Computed properties of RbNaCuP (P21/m)

This crystal was modelled from CsNaCuP (P21/m) by replacing Cs by Rb.

How was it computed?
We optimised the atoms and lattice with plane-wave PBEsol in GPAW, keeping the symmetry. We then ran G0W0@HSE06 (VASP) on the result. For comparison we relaxed it with the machine-learned potential MACE-MPA-0.

Computing times, on virtual CPUs of a shared AMD EPYC server
Method | k-points | One run
PBEsol (GPAW) | 4×5×4 | 2.5 min on 2 CPUs
r2SCAN (GPAW) | 4×5×4 | 3.7 min on 6 CPUs
HSE06 (VASP) | 3×3×3 | not given
G0W0@HSE06 (VASP) | 2×3×2 | not given
evGW0@r2SCAN (VASP) | 2×2×2 | not given
MACE-MPA-0 | n/a | under 1 s on 1 CPU
One run is the wall time to compute the 8-atom cell from scratch, at fixed geometry with those k-points, plus any analysis of its bands, orbitals and charges, which differs between methods. Semilocal runs correct the energies, forces and stresses of HSE06 (VASP) for a coarse k-mesh, and a single run's time leaves them out.

The G0W0@HSE06 gap is rough, as its basis and k-mesh aren't fully converged. The formation energy's elemental references include orthorhombic P.

Where are the atoms?
data_RbNaCuP
_symmetry_space_group_name_H-M 'P21/m'
_symmetry_Int_Tables_number 11
_cell_length_a 6.133
_cell_length_b 5.26
_cell_length_c 6.396
_cell_angle_alpha 90
_cell_angle_beta 100.96
_cell_angle_gamma 90
loop_
_atom_site_label
_atom_site_fract_x
_atom_site_fract_y
_atom_site_fract_z
Na1 0.4485 0.75 0.1121
P1 0.2552 0.25 0.1936
Cu1 0 0 0
Rb1 0.793 0.25 0.4554

What does the calculation predict?
Property | Method and value
Band gap (eV) | PBEsol gives 0.81, G0W0@HSE06 gives 1.70
Formation energy (eV/atom) | PBEsol gives −0.301, MACE-MPA-0 gives −0.321
Volume per atom (Å³) | PBEsol gives 25.32, MACE-MPA-0 gives 26.98
Bulk modulus (GPa) | PBEsol gives 19, MACE-MPA-0 gives 18
Harmonic-mean electron mass (m_e) | PBEsol gives 0.244
Shear modulus (GPa) | PBEsol gives 11, MACE-MPA-0 gives 10

In PBEsol the gap is indirect; the valence edge is mainly Cu d and P p. The self-consistent evGW0@r2SCAN in the program VASP gives a band gap of 1.33 eV.

What is known of its stability?
At 0 K, PBEsol finds no imaginary vibration at the zone centre.